ScGa2Al2N5 (P-1)

ScGa2Al2N5 was modelled from ScIn2Al2N5 (C2/m; itself made from InN by substitution) by replacing In by Ga, then rearranging the Sc and Ga atoms into a pattern of space group P-1.

PBE: plane-wave DFT (VASP), gave the structure
HSE06: hybrid DFT (VASP), at the PBE geometry
PET-OMat-S+D3(BJ): machine-learned potential, relaxed for itself

Computing times, on virtual CPUs of a shared server
Method | k-points | One run
PBE (VASP) | 4×4×3 | not given
r2SCAN (GPAW) | 4×4×3 | 34 min on 8 CPUs
HSE06 (VASP) | 3×2×2 | not given
PET-OMat-S+D3(BJ) | n/a | under 1 s on 1 CPU
One run is the wall time to compute the 20-atom cell from scratch, at fixed geometry with those k-points, plus any analysis of its bands, orbitals and charges, which differs between methods.

The HSE06 k-mesh misses a band edge, which was reached by a step of 0.33 eV along the PBE bands.

data_ScGa2Al2N5
_symmetry_space_group_name_H-M 'P-1'
_symmetry_Int_Tables_number 2
_cell_length_a 5.205
_cell_length_b 6.004
_cell_length_c 6.735
_cell_angle_alpha 102.62
_cell_angle_beta 97.42
_cell_angle_gamma 106.6
loop_
_atom_site_label
_atom_site_fract_x
_atom_site_fract_y
_atom_site_fract_z
N1 0.2073 0.6531 0.3894
N2 0.2113 0.1447 0.3975
N3 0.0022 0.2473 0.9936
N4 0.5818 0.4468 0.1893
N5 0.4155 0.0634 0.8176
Al1 0.2993 0.0992 0.0985
Al2 0.3044 0.602 0.1015
Ga1 0.5 0.5 0.5
Ga2 0.5 0 0.5
Sc1 0.8944 0.2941 0.2964
Ga3 0.1057 0.204 0.7073

At 0 K, PET-OMat-S+D3(BJ) finds no imaginary vibration in a supercell of 40 atoms.

Property | Method and value
Band gap (eV) | PBE gives 2.14, HSE06 gives 3.44
Formation energy (eV/atom) | PBE gives −0.818, PET-OMat-S+D3(BJ) gives −1.023
Volume per atom (Å³) | PBE gives 9.63, PET-OMat-S+D3(BJ) gives 9.38
Bulk modulus (GPa) | PET-OMat-S+D3(BJ) gives 220
Harmonic-mean electron mass (m_e) | PBE gives 0.499

In PBE the gap is indirect; the valence edge is mainly N p; the conduction edge is mainly Ga s.